Relaxed structures: Mg3Y3Ir2Au

The outermost plane of Y on both faces of a (10-10) film of Mg3Y3Ir2Au was replaced by Sc, La or Nd. The film has 18 atoms in its cell. They relaxed, at the in-plane lattice that an earlier step gave it.

A (10-10) film of Mg3Y3Ir2Au, about 13 Å thick (on the ordered crystal's own axes), relaxed in PBEsol:
18
Lattice="7.3268 0 0 0 3.985 0 0 0 24.6823" pbc="T T F"
Y 1.654 0 6.645
Mg 4.708 1.992 7.309
Ir 0.052 1.992 7.395
Au 3.704 0 8.954
Mg 1.894 1.992 9.231
Y 6.768 0 9.291
Mg 4.635 1.992 10.692
Ir 0.032 1.992 11.383
Y 2.197 0 11.793
Y 5.861 0 12.889
Ir 3.696 1.992 13.3
Mg 0.971 1.992 13.991
Y 3.104 0 15.391
Mg 5.557 1.992 15.452
Au 0.041 0 15.728
Ir 3.716 1.992 17.287
Mg 1.044 1.992 17.374
Y 5.317 0 18.038

A (10-10) film of Mg3Y3Ir2Au, about 13 Å thick (on the ordered crystal's own axes), with Sc for the outermost Y, relaxed in PBEsol:
18
Lattice="7.3268 0 0 0 3.985 0 0 0 24.3922" pbc="T T F"
Sc 1.623 0 6.709
Ir 0.114 1.992 7.222
Mg 4.722 1.992 7.185
Au 3.695 0 8.79
Y 6.762 0 9.144
Mg 1.893 1.992 9.103
Mg 4.625 1.992 10.541
Ir 0.022 1.992 11.236
Y 2.188 0 11.652
Y 5.851 0 12.74
Ir 3.685 1.992 13.157
Mg 0.962 1.992 13.852
Y 3.099 0 15.248
Mg 5.556 1.992 15.29
Au 0.031 0 15.602
Mg 1.059 1.992 17.207
Ir 3.778 1.992 17.171
Sc 5.286 0 17.683

A (10-10) film of Mg3Y3Ir2Au, about 13 Å thick (on the ordered crystal's own axes), with La for the outermost Y, relaxed in PBEsol:
18
Lattice="7.3268 0 0 0 3.985 0 0 0 24.3922" pbc="T T F"
La 1.508 0 6.254
Ir 0.041 1.992 7.23
Mg 4.701 1.992 7.167
Au 3.735 0 8.843
Mg 1.933 1.992 9.039
Y 6.785 0 9.182
Mg 4.651 1.992 10.56
Ir 0.06 1.992 11.22
Y 2.23 0 11.64
Y 5.894 0 12.752
Ir 3.723 1.992 13.172
Mg 0.988 1.992 13.832
Y 3.121 0 15.21
Mg 5.597 1.992 15.353
Au 0.072 0 15.549
Mg 1.037 1.992 17.225
Ir 3.704 1.992 17.162
La 5.171 0 18.138
